Relaxed structures: BiPd

Films of BiPd with (11-20) faces were cut to different thicknesses. Each has the bulk's composition, and bare surfaces. The in-plane lattice was held at the bulk's, and all atoms relaxed.

The (11-20) surface of BiPd (P63/mmc), 4.3 Å film, relaxed in PBE (VASP):
8
Lattice="5.7408 0 0 0 7.4928 0 0 0 15.1592" pbc="T T F"
Bi 4.306 1.872 6.24
Bi 1.435 5.62 6.24
Pd 0 0 7.581
Pd 2.87 0 7.581
Pd 0 3.746 7.578
Pd 2.87 3.746 7.578
Bi 1.435 1.874 8.919
Bi 4.306 5.619 8.919

The (11-20) surface of BiPd (P63/mmc), 6.5 Å film, relaxed in PBE (VASP):
12
Lattice="5.7408 0 0 0 7.4928 0 0 0 17.3184" pbc="T T F"
Bi 4.306 1.292 6.527
Bi 1.435 6.201 6.527
Pd 0 3.746 6.699
Pd 2.87 3.746 6.699
Pd 0 0 8.659
Pd 2.87 0 8.659
Bi 1.435 2.419 8.659
Bi 4.306 5.074 8.659
Pd 0 3.746 10.619
Pd 2.87 3.746 10.619
Bi 4.306 1.292 10.792
Bi 1.435 6.201 10.792

The (11-20) surface of BiPd (P63/mmc), 8.6 Å film, relaxed in PBE (VASP):
16
Lattice="5.7408 0 0 0 7.4928 0 0 0 19.4776" pbc="T T F"
Bi 4.306 1.341 6.496
Bi 1.435 6.152 6.496
Pd 0 3.746 6.749
Pd 2.87 3.746 6.749
Pd 0 0 8.528
Pd 2.87 0 8.528
Bi 1.435 2.477 8.743
Bi 4.306 5.016 8.743
Bi 4.306 1.269 10.735
Bi 1.435 6.224 10.735
Pd 0 3.746 10.949
Pd 2.87 3.746 10.949
Pd 0 0 12.729
Pd 2.87 0 12.729
Bi 1.435 2.406 12.982
Bi 4.306 5.087 12.982
